Relaxed structures: ScAsO4

The amount of Si in ScAsO4 was varied, by putting it in place of one As atom in cells of 36 and 24 atoms. In each cell the atoms and the lattice relaxed.

Si substituting for As in ScAsO4 (I41/amd), 16.7% Si, spin-polarized, relaxed in r2SCAN (VASP):
{"group": "I-4m2", "cell": {"a": 6.732, "c": 18.359}, "sites": [["As", "2a", 0, 0, 0], ["As", "4e", 0, 0, 0.3323], ["As", "4f", 0, 0.5, 0.0826], ["O", "8i", 0, 0.1873, 0.9384], ["O", "8i", 0, 0.1874, 0.6063], ["O", "8i", 0, 0.1879, 0.2715], ["O", "8i", 0, 0.3122, 0.4784], ["O", "8i", 0, 0.313, 0.1443], ["O", "8i", 0, 0.3158, 0.8075], ["Sc", "2b", 0, 0, 0.5], ["Sc", "2c", 0, 0.5, 0.25], ["Sc", "4e", 0, 0, 0.1666], ["Sc", "4f", 0, 0.5, 0.5864], ["Si", "2d", 0, 0.5, 0.75]]}

Si substituting for As in ScAsO4 (I41/amd), 16.7% Si, spin-polarized, relaxed in PBEsol (Quantum ESPRESSO):
{"group": "I-4m2", "cell": {"a": 6.731, "c": 18.333}, "sites": [["As", "2a", 0, 0, 0], ["As", "4e", 0, 0, 0.3322], ["As", "4f", 0, 0.5, 0.0825], ["O", "8i", 0, 0.188, 0.9368], ["O", "8i", 0, 0.188, 0.6049], ["O", "8i", 0, 0.1888, 0.2699], ["O", "8i", 0, 0.3112, 0.48], ["O", "8i", 0, 0.3123, 0.1457], ["O", "8i", 0, 0.3157, 0.8083], ["Sc", "2b", 0, 0, 0.5], ["Sc", "2c", 0, 0.5, 0.25], ["Sc", "4e", 0, 0, 0.1666], ["Sc", "4f", 0, 0.5, 0.5873], ["Si", "2d", 0, 0.5, 0.75]]}

Si substituting for As in ScAsO4 (I41/amd), 25% Si, spin-polarized, relaxed in r2SCAN (VASP):
{"group": "P-4m2", "cell": {"a": 6.726, "c": 6.109}, "sites": [["As", "1a", 0, 0, 0], ["As", "2g", 0, 0.5, 0.7499], ["O", "4j", 0, 0.1876, 0.1839], ["O", "4j", 0, 0.312, 0.5668], ["O", "4k", 0.1876, 0.5, 0.9344], ["O", "4k", 0.3153, 0.5, 0.3276], ["Sc", "1b", 0.5, 0.5, 0], ["Sc", "1d", 0, 0, 0.5], ["Sc", "2g", 0, 0.5, 0.2526], ["Si", "1c", 0.5, 0.5, 0.5]]}

Si substituting for As in ScAsO4 (I41/amd), 25% Si, spin-polarized, relaxed in PBEsol (Quantum ESPRESSO):
{"group": "P-4m2", "cell": {"a": 6.717, "c": 6.105}, "sites": [["As", "1a", 0, 0, 0], ["As", "2g", 0, 0.5, 0.7501], ["O", "4j", 0, 0.1884, 0.1884], ["O", "4j", 0, 0.311, 0.5626], ["O", "4k", 0.1886, 0.5, 0.939], ["O", "4k", 0.3149, 0.5, 0.3254], ["Sc", "1b", 0.5, 0.5, 0], ["Sc", "1d", 0, 0, 0.5], ["Sc", "2g", 0, 0.5, 0.2535], ["Si", "1c", 0.5, 0.5, 0.5]]}
